Relaxed structures: Hf2Zr3O10

Biaxial strain was applied to Hf2Zr3O10 in the (11-20) plane. Positive strain is tensile. Indices refer to the conventional cell of the ordered crystal (R-3m). On the cubic axes of the simpler crystal in which Zr and Hf aren't told apart, (11-20) is of the type {110}. The atoms and the rest of the lattice relaxed, so that the only stress is the imposed one.

Hf2Zr3O10 (R-3m), unstable to distortion according to a learned potential, relaxed in PBE (VASP):
{"group": "R-3m", "cell": {"a": 3.606, "c": 44.168}, "sites": [["Hf", "6c", 0, 0, 0.3999], ["O", "6c", 0, 0, 0.0502], ["O", "6c", 0, 0, 0.1499], ["O", "6c", 0, 0, 0.2505], ["O", "6c", 0, 0, 0.3503], ["O", "6c", 0, 0, 0.4494], ["Zr", "3a", 0, 0, 0], ["Zr", "6c", 0, 0, 0.2003]]}

Hf2Zr3O10 (R-3m), -1.5% biaxial strain in the (11-20) plane, relaxed in PBE (VASP):
{"group": "C2/m", "cell": {"a": 6.152, "b": 3.656, "c": 14.646, "beta": 98.05}, "sites": [["Hf", "4i", 0.1002, 0.5, 0.8004], ["O", "4i", 0.0491, 0, 0.1512], ["O", "4i", 0.0521, 0.5, 0.6513], ["O", "4i", 0.1484, 0.5, 0.9496], ["O", "4i", 0.1511, 0, 0.4493], ["O", "4i", 0.2494, 0, 0.7518], ["Zr", "2a", 0, 0, 0], ["Zr", "4i", 0.2003, 0, 0.6009]]}

Hf2Zr3O10 (R-3m), +1.5% biaxial strain in the (11-20) plane, relaxed in PBE (VASP):
{"group": "C2/m", "cell": {"a": 6.34, "b": 3.558, "c": 15.092, "beta": 98.05}, "sites": [["Hf", "4i", 0.1, 0.5, 0.8004], ["O", "4i", 0.0493, 0.5, 0.6523], ["O", "4i", 0.0512, 0, 0.1504], ["O", "4i", 0.1489, 0, 0.4498], ["O", "4i", 0.1509, 0.5, 0.9488], ["O", "4i", 0.2486, 0.5, 0.2489], ["Zr", "2a", 0, 0, 0], ["Zr", "4i", 0.2004, 0, 0.6011]]}

Hf2Zr3O10 (R-3m), +3% biaxial strain in the (11-20) plane, relaxed in PBE (VASP):
{"group": "C2/m", "cell": {"a": 6.433, "b": 3.514, "c": 15.315, "beta": 98.05}, "sites": [["Hf", "4i", 0.0998, 0.5, 0.8004], ["O", "4i", 0.0481, 0.5, 0.6527], ["O", "4i", 0.0518, 0, 0.1501], ["O", "4i", 0.1483, 0, 0.4499], ["O", "4i", 0.1518, 0.5, 0.9486], ["O", "4i", 0.248, 0.5, 0.2491], ["Zr", "2a", 0, 0, 0], ["Zr", "4i", 0.2009, 0, 0.6013]]}

Hf2Zr3O10 (R-3m), +3% biaxial strain in the (11-20) plane, other dimensions held, relaxed in PBE (VASP):
{"group": "C2/m", "cell": {"a": 6.433, "b": 3.606, "c": 15.315, "beta": 98.05}, "sites": [["Hf", "4i", 0.0998, 0.5, 0.8004], ["O", "4i", 0.0495, 0.5, 0.6526], ["O", "4i", 0.0508, 0, 0.1505], ["O", "4i", 0.1492, 0, 0.4494], ["O", "4i", 0.1507, 0.5, 0.9489], ["O", "4i", 0.2488, 0.5, 0.2487], ["Zr", "2a", 0, 0, 0], ["Zr", "4i", 0.2012, 0, 0.6014]]}
